TmCo4B (P6/mmm)

The starting structure is Materials Project mp-1102752.

Method
VASP relaxed the atoms and the lattice in PBE, with PBE PAW potentials (B, Co, Tm_3), a 520 eV cutoff, Gaussian smearing of 0.1 eV and 6×6×4 k-points along the computed cell's own vectors. The spins are collinear and spin–orbit coupling is left out, so no moment has an orbital part. An atom's moment is the part within a sphere round it, so the atoms' moments needn't add up to the cell's. In a test, such moments on V to Ni lay typically 0.2 to 0.4 μB from measured ordered moments. In a test, a search of spin orders like the one below ended with antiparallel spins for three in four known antiferromagnets, and with parallel ones for seven in eight ferromagnets.

Computing times, on virtual CPUs of a shared Intel Xeon server
Method | k-points | Work | Runs | Total CPU time
PBE (VASP) | 6×6×4 | 1 cell of 12 atoms, relaxed | 6 | 6.8 h
A total includes any relaxation, mostly from another method's geometry, and further runs for band edges, spin states, other properties or references, whose cells and meshes can differ.

The 4f electrons of Tm are frozen in the core, as in Tm³⁺, so no computed moment includes theirs. By Hund's rules the free ion has 7 μB, from spin and orbit together, and a crystal's field can lower that. The PBE formation energy is against the pure elements, each relaxed by the same method, and has no fitted corrections. In a test on known compounds, such values lay typically 0.05 eV per atom from measured enthalpies, and over 0.18 in one case of ten. It doesn't show whether the crystal is stable against other compounds.

Results
Property | Method and value
Net spin moment of the 12-atom cell, without the 4f electrons of Tm | PBE gives 7.62 μB
Formation energy | PBE gives −0.324 eV/atom
Volume | PBE gives 12.16 Å³ per atom

In PBE the state given has parallel spins, and no gap or one of under 0.1 eV. Its spins started with sizes of 2.5 μB on Co. The crystal was first relaxed from a start with parallel spins, and two other patterns of signs were then tried at that geometry. The first state is the one given. The nearest other had antiparallel spins that cancel, and lay 20 meV per atom of Co above it. An order that wasn't tried may lie lower. The relaxation kept the symmetry of the atoms and their starting spins. Any distortions of under 0.02 Å were then averaged out.

Structure
The crystal is hexagonal, P6/mmm (No. 191), with a = 4.971 Å, c = 6.816 Å. These and the sites are of the conventional cell, and the computed one has 12 atoms.

Element | Site | Position | Spin moment in PBE, without the 4f electrons of Tm (μB)
B | 2d | 1/3, 2/3, 1/2 | −0.04
Co | 2c | 1/3, 2/3, 0 | 1.65
Co | 6i | 0, 1/2, 0.2876 | 0.83
Tm | 1a | 0, 0, 0 | −0.23
Tm | 1b | 0, 0, 1/2 | −0.24